Trigonal SnPt2Se6 from first principles

The starting structure is that of PtSe2 (P-3m1), with 1/3 of the Pt replaced by Sn in one ordered arrangement.

Method
VASP relaxed the cell in PBE+D3(BJ), with PBE PAW potentials (Se, Sn_d, Pt), a 450 eV cutoff, Gaussian smearing of 0.1 eV.

Computing times, on virtual CPUs of a shared server
Method | k-points | One run
PBE+D3(BJ) (VASP) | 9×9×2 | 2.5 min on 1 CPU
One run is the wall time to compute the 9-atom cell from scratch, at fixed geometry with those k-points, plus any analysis of its bands, orbitals and charges, which differs between methods.

The density of states is a broadened average over interpolated bands, and can be 20% or more from the value at the Fermi level itself.

Structure
data_SnPt2Se6
_symmetry_space_group_name_H-M 'P-3m1'
_symmetry_Int_Tables_number 164
_cell_length_a 3.796
_cell_length_b 3.796
_cell_length_c 15.601
_cell_angle_alpha 90
_cell_angle_beta 90
_cell_angle_gamma 120
loop_
_atom_site_label
_atom_site_fract_x
_atom_site_fract_y
_atom_site_fract_z
Se1 0.3333 0.6667 0.2653
Se2 0.6667 0.3333 0.1036
Se3 0.6667 0.3333 0.4276
Sn1 0 0 0
Pt1 0 0 0.347

Properties
Property | PBE+D3(BJ)
Formation energy (eV/atom) | −0.369
Volume per atom (Å³) | 21.63
Density of states at E_F (states/eV per atom) | 0.17

It has no band gap in PBE+D3(BJ), and the states at the Fermi level are mainly Se p and Pt d.